Relaxed structures: ZrGeO4

The amount of Si in ZrGeO4 was varied, by putting it in place of one Ge atom in cells of 60 and 24 atoms. In each cell the atoms and the lattice relaxed.

Si substituting for Ge in ZrGeO4 (I41/a), 10% Si, relaxed in r2SCAN (VASP):
{"group": "I-4", "cell": {"a": 10.879, "c": 10.587}, "sites": [["Ge", "2c", 0, 0.5, 0.25], ["Ge", "8g", 0.099, 0.3004, 0.4996], ["Ge", "8g", 0.0996, 0.7995, 0.7497], ["O", "8g", 0.0154, 0.6421, 0.1683], ["O", "8g", 0.0158, 0.1317, 0.0782], ["O", "8g", 0.0423, 0.6838, 0.4179], ["O", "8g", 0.0428, 0.1876, 0.8297], ["O", "8g", 0.0587, 0.1156, 0.3314], ["O", "8g", 0.0588, 0.6161, 0.9181], ["O", "8g", 0.0845, 0.6588, 0.667], ["O", "8g", 0.0847, 0.1588, 0.5813], ["O", "8g", 0.2145, 0.741, 0.0818], ["O", "8g", 0.2145, 0.2407, 0.1679], ["Si", "2a", 0, 0, 0], ["Zr", "2b", 0, 0, 0.5], ["Zr", "2d", 0, 0.5, 0.75], ["Zr", "8g", 0.0993, 0.2971, 0], ["Zr", "8g", 0.1003, 0.8006, 0.2499]]}

Si substituting for Ge in ZrGeO4 (I41/a), 10% Si, relaxed in PBEsol (Quantum ESPRESSO):
{"group": "I-4", "cell": {"a": 10.856, "c": 10.536}, "sites": [["Ge", "2c", 0, 0.5, 0.25], ["Ge", "8g", 0.0989, 0.3004, 0.4996], ["Ge", "8g", 0.0996, 0.7995, 0.7497], ["O", "8g", 0.0162, 0.6426, 0.1673], ["O", "8g", 0.0164, 0.1325, 0.079], ["O", "8g", 0.0428, 0.6831, 0.4169], ["O", "8g", 0.0432, 0.1869, 0.8307], ["O", "8g", 0.0582, 0.1164, 0.3323], ["O", "8g", 0.0583, 0.6168, 0.9171], ["O", "8g", 0.0838, 0.6582, 0.6659], ["O", "8g", 0.084, 0.1582, 0.5823], ["O", "8g", 0.2151, 0.2413, 0.1671], ["O", "8g", 0.2153, 0.7415, 0.0826], ["Si", "2a", 0, 0, 0], ["Zr", "2b", 0, 0, 0.5], ["Zr", "2d", 0, 0.5, 0.75], ["Zr", "8g", 0.0992, 0.2971, 0.0001], ["Zr", "8g", 0.1003, 0.8006, 0.2498]]}

Si substituting for Ge in ZrGeO4 (I41/a), 25% Si, relaxed in r2SCAN (VASP):
24
Lattice="2.4233 2.4235 -5.2883 2.4233 2.4235 5.2883 4.8454 -4.8457 0" pbc="T T T"
O 6.163 -0.83 -4.415
O 3.535 0.807 -4.442
Ge 4.846 -2.423 -2.64
O 5.673 -1.125 -1.774
O 4.047 1.218 -1.822
O 3.251 -1.116 -0.869
O 8.079 -1.1 -0.851
O 1.595 1.116 -0.869
O 6.459 1.102 -0.851
Ge 2.433 -2.429 -0.002
Ge 7.258 -2.416 -0.002
Zr 4.837 0.025 0
Zr 4.856 4.823 0
O 3.735 1.618 0.847
O 5.952 -1.592 0.873
O 3.626 -0.798 1.815
O 8.57 -0.827 1.782
O 1.22 0.798 1.815
O 5.968 0.829 1.782
Zr 4.846 -2.423 2.645
Si 2.423 0 2.641
Zr 4.846 2.424 2.643
O 6.441 -1.296 3.515
O 3.223 1.207 3.466

Si substituting for Ge in ZrGeO4 (I41/a), 25% Si, relaxed in PBEsol (Quantum ESPRESSO):
24
Lattice="2.418 2.4178 -5.2623 2.418 2.4178 5.2623 4.8372 -4.8369 0" pbc="T T T"
O 6.152 -0.839 -4.384
O 3.526 0.814 -4.41
Ge 4.837 -2.419 -2.63
Zr 2.418 0 -2.631
O 5.672 -1.124 -1.755
O 4.029 1.208 -1.805
O 3.253 -1.113 -0.874
O 8.074 -1.098 -0.857
O 1.584 1.112 -0.874
O 6.436 1.096 -0.857
Ge 2.428 -2.425 0
Ge 7.246 -2.412 0
Zr 4.826 0.022 -0.001
Zr 4.846 4.813 -0.001
O 5.94 -1.58 0.878
O 3.729 1.603 0.853
O 3.624 -0.807 1.798
O 8.555 -0.837 1.763
O 1.213 0.806 1.798
O 5.955 0.835 1.763
Zr 4.837 -2.419 2.632
Si 2.418 0 2.628
O 6.42 -1.296 3.507
O 3.226 1.209 3.457
